Monoclinic Cu2AgAu from first principles

This crystal was built from PdAg (R-3m) by replacing 50% of the Ag by Au in an ordered pattern, then replacing Pd by Cu.

Our DFT code relaxed the cell in r2SCAN, with our DFT code's soft PAW datasets, plane waves to 500 eV, Gaussian smearing of 0.1 eV. A copy was also relaxed with the hybrid HSE06 (our DFT code), PBEsol (our DFT code) and the machine-learned potential SevenNet-0.

Computing times, on virtual CPUs of a shared AMD EPYC server
Method | k-points | One run
r2SCAN (our DFT code) | 9×14×9 | 78 s on 1 CPU
PBEsol (our DFT code) | 9×14×9 | 55 s on 1 CPU
r2SCAN (our DFT code, second run) | 9×14×9 | 52 s on 1 CPU
MS-PBEl (VASP) | 9×14×9 | not given
HSE06 (our DFT code) | 7×11×7 | 41 s on 4 CPUs
SevenNet-0 | n/a | under 1 s on 1 CPU
One run is the wall time to compute the 4-atom cell from scratch, at fixed geometry with those k-points, plus any analysis of its bands, orbitals and charges, which differs between methods.

The Fermi velocity is from interpolated bands, which at times puts it 10 to 20% too low. HSE06 tends to make a metal's bands too wide and its moments too large, so a GGA is often nearer to measurement. The density of states is a broadened average over interpolated bands, and can be 20% or more from the value at the Fermi level itself.

data_Cu2AgAu
_symmetry_space_group_name_H-M 'P2/m'
_symmetry_Int_Tables_number 10
_cell_length_a 4.589
_cell_length_b 2.81
_cell_length_c 4.875
_cell_angle_alpha 90
_cell_angle_beta 110.88
_cell_angle_gamma 90
loop_
_atom_site_label
_atom_site_fract_x
_atom_site_fract_y
_atom_site_fract_z
Cu1 0 0 0
Cu2 0 0.5 0.5
Au1 0.5 0.5 0
Ag1 0.5 0 0.5

Property | r2SCAN | HSE06 | PBEsol | SevenNet-0
Formation energy (eV/atom) | 0.066 | 0.021 | 0.058 | 0.054
Volume per atom (Å³) | 14.68 | 15.07 | 14.34 | 15.21
Bulk modulus (GPa) | n/a | n/a | 153 | 117
Density of states at E_F (states/eV per atom) | 0.29 | 0.23 | 0.30 | n/a
Shear modulus (GPa) | n/a | n/a | 42 | 25
Debye temperature from elasticity (K) | n/a | n/a | 253 | 197
Highest phonon at Γ (cm⁻¹) | 214 | 200 | 224 | 201
Mean Fermi velocity (10⁵ m/s) | 11.0 | 11.7 | 10.2 | n/a

It has no band gap in r2SCAN. It has none in HSE06 either.

At 0 K, r2SCAN finds no imaginary vibration at the zone centre. In r2SCAN it is unstable against its elements.